Relaxed structures: KH

Biaxial strain was applied to KH in the (001) plane. Positive strain is tensile. The atoms and the rest of the lattice relaxed, so that the only stress is the imposed one.

KH (Pm-3m), relaxed in optPBE-vdW (VASP):
{"group": "Pm-3m", "cell": {"a": 3.392}, "sites": [["H", "1b", 0.5, 0.5, 0.5], ["K", "1a", 0, 0, 0]]}

KH (Pm-3m), relaxed in LDA (our DFT code):
{"group": "Pm-3m", "cell": {"a": 3.24}, "sites": [["H", "1b", 0.5, 0.5, 0.5], ["K", "1a", 0, 0, 0]]}

KH (Pm-3m), relaxed in r2SCAN+D4 (our DFT code):
{"group": "Pm-3m", "cell": {"a": 3.347}, "sites": [["H", "1b", 0.5, 0.5, 0.5], ["K", "1a", 0, 0, 0]]}

KH (Pm-3m), relaxed in PBE0 (our DFT code):
{"group": "Pm-3m", "cell": {"a": 3.391}, "sites": [["H", "1b", 0.5, 0.5, 0.5], ["K", "1a", 0, 0, 0]]}

KH (Pm-3m), -2.4% biaxial strain in the (001) plane, relaxed in r2SCAN (our DFT code):
{"group": "P4/mmm", "cell": {"a": 3.285, "c": 3.357}, "sites": [["H", "1d", 0.5, 0.5, 0.5], ["K", "1a", 0, 0, 0]]}

KH (Pm-3m), -2.4% biaxial strain in the (001) plane, relaxed in PBEsol (VASP):
{"group": "P4/mmm", "cell": {"a": 3.257, "c": 3.328}, "sites": [["H", "1d", 0.5, 0.5, 0.5], ["K", "1a", 0, 0, 0]]}

KH (Pm-3m), -2.4% biaxial strain in the (001) plane, relaxed in optPBE-vdW (VASP):
{"group": "P4/mmm", "cell": {"a": 3.31, "c": 3.383}, "sites": [["H", "1d", 0.5, 0.5, 0.5], ["K", "1a", 0, 0, 0]]}

KH (Pm-3m), -2.4% biaxial strain in the (001) plane, relaxed in LDA (our DFT code):
{"group": "P4/mmm", "cell": {"a": 3.162, "c": 3.24}, "sites": [["H", "1d", 0.5, 0.5, 0.5], ["K", "1a", 0, 0, 0]]}

KH (Pm-3m), -2.4% biaxial strain in the (001) plane, relaxed in r2SCAN+D4 (our DFT code):
{"group": "P4/mmm", "cell": {"a": 3.267, "c": 3.339}, "sites": [["H", "1d", 0.5, 0.5, 0.5], ["K", "1a", 0, 0, 0]]}

KH (Pm-3m), -2.4% biaxial strain in the (001) plane, relaxed in PBE0 (our DFT code):
{"group": "P4/mmm", "cell": {"a": 3.309, "c": 3.38}, "sites": [["H", "1d", 0.5, 0.5, 0.5], ["K", "1a", 0, 0, 0]]}

KH (Pm-3m), -2.4% biaxial strain in the (001) plane, relaxed in HSE06 (VASP):
{"group": "P4/mmm", "cell": {"a": 3.312, "c": 3.383}, "sites": [["H", "1d", 0.5, 0.5, 0.5], ["K", "1a", 0, 0, 0]]}

KH (Pm-3m), -1.2% biaxial strain in the (001) plane, relaxed in r2SCAN (our DFT code):
{"group": "P4/mmm", "cell": {"a": 3.325, "c": 3.361}, "sites": [["H", "1d", 0.5, 0.5, 0.5], ["K", "1a", 0, 0, 0]]}

KH (Pm-3m), -1.2% biaxial strain in the (001) plane, relaxed in PBEsol (VASP):
{"group": "P4/mmm", "cell": {"a": 3.297, "c": 3.332}, "sites": [["H", "1d", 0.5, 0.5, 0.5], ["K", "1a", 0, 0, 0]]}

KH (Pm-3m), -1.2% biaxial strain in the (001) plane, relaxed in optPBE-vdW (VASP):
{"group": "P4/mmm", "cell": {"a": 3.351, "c": 3.387}, "sites": [["H", "1d", 0.5, 0.5, 0.5], ["K", "1a", 0, 0, 0]]}

KH (Pm-3m), -1.2% biaxial strain in the (001) plane, relaxed in LDA (our DFT code):
{"group": "P4/mmm", "cell": {"a": 3.201, "c": 3.239}, "sites": [["H", "1d", 0.5, 0.5, 0.5], ["K", "1a", 0, 0, 0]]}

KH (Pm-3m), -1.2% biaxial strain in the (001) plane, relaxed in r2SCAN+D4 (our DFT code):
{"group": "P4/mmm", "cell": {"a": 3.307, "c": 3.343}, "sites": [["H", "1d", 0.5, 0.5, 0.5], ["K", "1a", 0, 0, 0]]}

KH (Pm-3m), -1.2% biaxial strain in the (001) plane, relaxed in PBE0 (our DFT code):
{"group": "P4/mmm", "cell": {"a": 3.35, "c": 3.385}, "sites": [["H", "1d", 0.5, 0.5, 0.5], ["K", "1a", 0, 0, 0]]}

KH (Pm-3m), -1.2% biaxial strain in the (001) plane, relaxed in HSE06 (VASP):
{"group": "P4/mmm", "cell": {"a": 3.353, "c": 3.387}, "sites": [["H", "1d", 0.5, 0.5, 0.5], ["K", "1a", 0, 0, 0]]}

KH (Pm-3m), +1.2% biaxial strain in the (001) plane, relaxed in r2SCAN (our DFT code) (doubtful):
{"group": "P4/mmm", "cell": {"a": 3.406, "c": 3.371}, "sites": [["H", "1d", 0.5, 0.5, 0.5], ["K", "1a", 0, 0, 0]]}

KH (Pm-3m), +1.2% biaxial strain in the (001) plane, relaxed in PBEsol (VASP):
{"group": "P4/mmm", "cell": {"a": 3.377, "c": 3.343}, "sites": [["H", "1d", 0.5, 0.5, 0.5], ["K", "1a", 0, 0, 0]]}

KH (Pm-3m), +1.2% biaxial strain in the (001) plane, relaxed in optPBE-vdW (VASP):
{"group": "P4/mmm", "cell": {"a": 3.432, "c": 3.398}, "sites": [["H", "1d", 0.5, 0.5, 0.5], ["K", "1a", 0, 0, 0]]}

KH (Pm-3m), +1.2% biaxial strain in the (001) plane, relaxed in LDA (our DFT code):
{"group": "P4/mmm", "cell": {"a": 3.279, "c": 3.242}, "sites": [["H", "1d", 0.5, 0.5, 0.5], ["K", "1a", 0, 0, 0]]}

KH (Pm-3m), +1.2% biaxial strain in the (001) plane, relaxed in r2SCAN+D4 (our DFT code):
{"group": "P4/mmm", "cell": {"a": 3.388, "c": 3.353}, "sites": [["H", "1d", 0.5, 0.5, 0.5], ["K", "1a", 0, 0, 0]]}

KH (Pm-3m), +1.2% biaxial strain in the (001) plane, relaxed in PBE0 (our DFT code):
{"group": "P4/mmm", "cell": {"a": 3.431, "c": 3.398}, "sites": [["H", "1d", 0.5, 0.5, 0.5], ["K", "1a", 0, 0, 0]]}

KH (Pm-3m), +1.2% biaxial strain in the (001) plane, relaxed in HSE06 (VASP):
{"group": "P4/mmm", "cell": {"a": 3.434, "c": 3.4}, "sites": [["H", "1d", 0.5, 0.5, 0.5], ["K", "1a", 0, 0, 0]]}

KH (Pm-3m), +2.4% biaxial strain in the (001) plane, relaxed in r2SCAN (our DFT code) (doubtful):
{"group": "P4/mmm", "cell": {"a": 3.446, "c": 3.378}, "sites": [["H", "1d", 0.5, 0.5, 0.5], ["K", "1a", 0, 0, 0]]}

KH (Pm-3m), +2.4% biaxial strain in the (001) plane, relaxed in PBEsol (VASP):
{"group": "P4/mmm", "cell": {"a": 3.417, "c": 3.349}, "sites": [["H", "1d", 0.5, 0.5, 0.5], ["K", "1a", 0, 0, 0]]}

KH (Pm-3m), +2.4% biaxial strain in the (001) plane, relaxed in optPBE-vdW (VASP):
{"group": "P4/mmm", "cell": {"a": 3.473, "c": 3.404}, "sites": [["H", "1d", 0.5, 0.5, 0.5], ["K", "1a", 0, 0, 0]]}

KH (Pm-3m), +2.4% biaxial strain in the (001) plane, relaxed in LDA (our DFT code):
{"group": "P4/mmm", "cell": {"a": 3.318, "c": 3.245}, "sites": [["H", "1d", 0.5, 0.5, 0.5], ["K", "1a", 0, 0, 0]]}

KH (Pm-3m), +2.4% biaxial strain in the (001) plane, relaxed in r2SCAN+D4 (our DFT code):
{"group": "P4/mmm", "cell": {"a": 3.428, "c": 3.36}, "sites": [["H", "1d", 0.5, 0.5, 0.5], ["K", "1a", 0, 0, 0]]}

KH (Pm-3m), +2.4% biaxial strain in the (001) plane, relaxed in PBE0 (our DFT code):
{"group": "P4/mmm", "cell": {"a": 3.472, "c": 3.406}, "sites": [["H", "1d", 0.5, 0.5, 0.5], ["K", "1a", 0, 0, 0]]}

KH (Pm-3m), +2.4% biaxial strain in the (001) plane, relaxed in HSE06 (VASP):
{"group": "P4/mmm", "cell": {"a": 3.475, "c": 3.408}, "sites": [["H", "1d", 0.5, 0.5, 0.5], ["K", "1a", 0, 0, 0]]}

KH (Pm-3m), +2.4% biaxial strain in the (001) plane, other dimensions held, relaxed in r2SCAN (our DFT code) (doubtful):
{"group": "P4/mmm", "cell": {"a": 3.446, "c": 3.366}, "sites": [["H", "1d", 0.5, 0.5, 0.5], ["K", "1a", 0, 0, 0]]}

KH (Pm-3m), +2.4% biaxial strain in the (001) plane, other dimensions held, relaxed in PBEsol (VASP):
{"group": "P4/mmm", "cell": {"a": 3.417, "c": 3.337}, "sites": [["H", "1d", 0.5, 0.5, 0.5], ["K", "1a", 0, 0, 0]]}

KH (Pm-3m), +2.4% biaxial strain in the (001) plane, other dimensions held, relaxed in optPBE-vdW (VASP):
{"group": "P4/mmm", "cell": {"a": 3.473, "c": 3.392}, "sites": [["H", "1d", 0.5, 0.5, 0.5], ["K", "1a", 0, 0, 0]]}

KH (Pm-3m), +2.4% biaxial strain in the (001) plane, other dimensions held, relaxed in LDA (our DFT code):
{"group": "P4/mmm", "cell": {"a": 3.318, "c": 3.24}, "sites": [["H", "1d", 0.5, 0.5, 0.5], ["K", "1a", 0, 0, 0]]}

KH (Pm-3m), +2.4% biaxial strain in the (001) plane, other dimensions held, relaxed in r2SCAN+D4 (our DFT code):
{"group": "P4/mmm", "cell": {"a": 3.428, "c": 3.347}, "sites": [["H", "1d", 0.5, 0.5, 0.5], ["K", "1a", 0, 0, 0]]}

KH (Pm-3m), +2.4% biaxial strain in the (001) plane, other dimensions held, relaxed in PBE0 (our DFT code):
{"group": "P4/mmm", "cell": {"a": 3.472, "c": 3.391}, "sites": [["H", "1d", 0.5, 0.5, 0.5], ["K", "1a", 0, 0, 0]]}

KH (Pm-3m), +2.4% biaxial strain in the (001) plane, other dimensions held, relaxed in HSE06 (VASP):
{"group": "P4/mmm", "cell": {"a": 3.475, "c": 3.393}, "sites": [["H", "1d", 0.5, 0.5, 0.5], ["K", "1a", 0, 0, 0]]}
